Relaxed structures: Mg5CuZn4

One point defect at a time was put into Mg5CuZn4: Mg vacancy (site 3 of 3); Cu vacancy; Zn vacancy (8-fold site). The perfect cell has 40 atoms. Its lattice was held, and the atoms relaxed.

A neutral Mg vacancy (site 3 of 3) in Mg5CuZn4 (P4/mmm), 40-atom cell, relaxed in r2SCAN:
{"group": "I4mm", "cell": {"a": 6.419, "c": 32.772}, "sites": [["Cu", "8c", 0.2054, 0.2054, 0.7511], ["Mg", "2a", 0, 0, 0.0067], ["Mg", "2a", 0, 0, 0.0975], ["Mg", "2a", 0, 0, 0.2529], ["Mg", "2a", 0, 0, 0.4049], ["Mg", "2a", 0, 0, 0.4956], ["Mg", "2a", 0, 0, 0.6085], ["Mg", "2a", 0, 0, 0.6952], ["Mg", "2a", 0, 0, 0.8069], ["Mg", "2a", 0, 0, 0.8936], ["Mg", "4b", 0, 0.5, 0.0011], ["Mg", "4b", 0, 0.5, 0.1074], ["Mg", "4b", 0, 0.5, 0.207], ["Mg", "4b", 0, 0.5, 0.2953], ["Mg", "4b", 0, 0.5, 0.3949], ["Zn", "8c", 0.2053, 0.2053, 0.1616], ["Zn", "8c", 0.2055, 0.2055, 0.3408], ["Zn", "8c", 0.2297, 0.2297, 0.9494], ["Zn", "8c", 0.2299, 0.2299, 0.5528]]}

A neutral Cu vacancy in Mg5CuZn4 (P4/mmm), 40-atom cell, relaxed in r2SCAN:
{"group": "I4/mmm", "cell": {"a": 6.419, "c": 32.772}, "sites": [["Cu", "2a", 0, 0, 0], ["Cu", "4c", 0, 0.5, 0], ["Mg", "8f", 0.25, 0.25, 0.25], ["Mg", "16m", 0.2456, 0.2456, 0.4545], ["Mg", "16m", 0.2479, 0.2479, 0.1476], ["Zn", "4e", 0, 0, 0.0948], ["Zn", "4e", 0, 0, 0.1989], ["Zn", "4e", 0, 0, 0.3024], ["Zn", "4e", 0, 0, 0.4015], ["Zn", "8g", 0, 0.5, 0.0956], ["Zn", "8g", 0, 0.5, 0.1992]]}

A neutral Cu vacancy in Mg5CuZn4 (P4/mmm), 40-atom cell, relaxed in PBEsol:
{"group": "I4/mmm", "cell": {"a": 6.401, "c": 32.75}, "sites": [["Cu", "2a", 0, 0, 0], ["Cu", "4c", 0, 0.5, 0], ["Mg", "8f", 0.25, 0.25, 0.25], ["Mg", "16m", 0.2448, 0.2448, 0.4548], ["Mg", "16m", 0.2476, 0.2476, 0.1474], ["Zn", "4e", 0, 0, 0.0943], ["Zn", "4e", 0, 0, 0.1989], ["Zn", "4e", 0, 0, 0.3024], ["Zn", "4e", 0, 0, 0.4014], ["Zn", "8g", 0, 0.5, 0.0955], ["Zn", "8g", 0, 0.5, 0.1991]]}

A neutral Zn vacancy (8-fold site) in Mg5CuZn4 (P4/mmm), 40-atom cell, relaxed in r2SCAN:
{"group": "I4mm", "cell": {"a": 6.419, "c": 32.772}, "sites": [["Cu", "2a", 0, 0, 0.0004], ["Cu", "2a", 0, 0, 0.4974], ["Cu", "4b", 0, 0.5, 0.5], ["Mg", "8c", 0.2429, 0.2429, 0.3504], ["Mg", "8c", 0.2442, 0.2442, 0.2519], ["Mg", "8c", 0.247, 0.247, 0.9532], ["Mg", "8c", 0.2487, 0.2487, 0.6486], ["Mg", "8c", 0.2488, 0.2488, 0.5458], ["Zn", "2a", 0, 0, 0.0969], ["Zn", "2a", 0, 0, 0.199], ["Zn", "2a", 0, 0, 0.4042], ["Zn", "2a", 0, 0, 0.5973], ["Zn", "2a", 0, 0, 0.7019], ["Zn", "2a", 0, 0, 0.8018], ["Zn", "2a", 0, 0, 0.8996], ["Zn", "4b", 0, 0.5, 0.0965], ["Zn", "4b", 0, 0.5, 0.2004], ["Zn", "4b", 0, 0.5, 0.3012], ["Zn", "4b", 0, 0.5, 0.402]]}

A neutral Zn vacancy (8-fold site) in Mg5CuZn4 (P4/mmm), 40-atom cell, relaxed in PBEsol:
{"group": "I4mm", "cell": {"a": 6.401, "c": 32.75}, "sites": [["Cu", "2a", 0, 0, 0.0006], ["Cu", "2a", 0, 0, 0.4975], ["Cu", "4b", 0, 0.5, 0.5], ["Mg", "8c", 0.2422, 0.2422, 0.3505], ["Mg", "8c", 0.2438, 0.2438, 0.252], ["Mg", "8c", 0.2467, 0.2467, 0.9534], ["Mg", "8c", 0.2486, 0.2486, 0.5456], ["Mg", "8c", 0.2488, 0.2488, 0.6485], ["Zn", "2a", 0, 0, 0.0967], ["Zn", "2a", 0, 0, 0.1989], ["Zn", "2a", 0, 0, 0.4045], ["Zn", "2a", 0, 0, 0.5973], ["Zn", "2a", 0, 0, 0.702], ["Zn", "2a", 0, 0, 0.8019], ["Zn", "2a", 0, 0, 0.8994], ["Zn", "4b", 0, 0.5, 0.0964], ["Zn", "4b", 0, 0.5, 0.2004], ["Zn", "4b", 0, 0.5, 0.3012], ["Zn", "4b", 0, 0.5, 0.402]]}
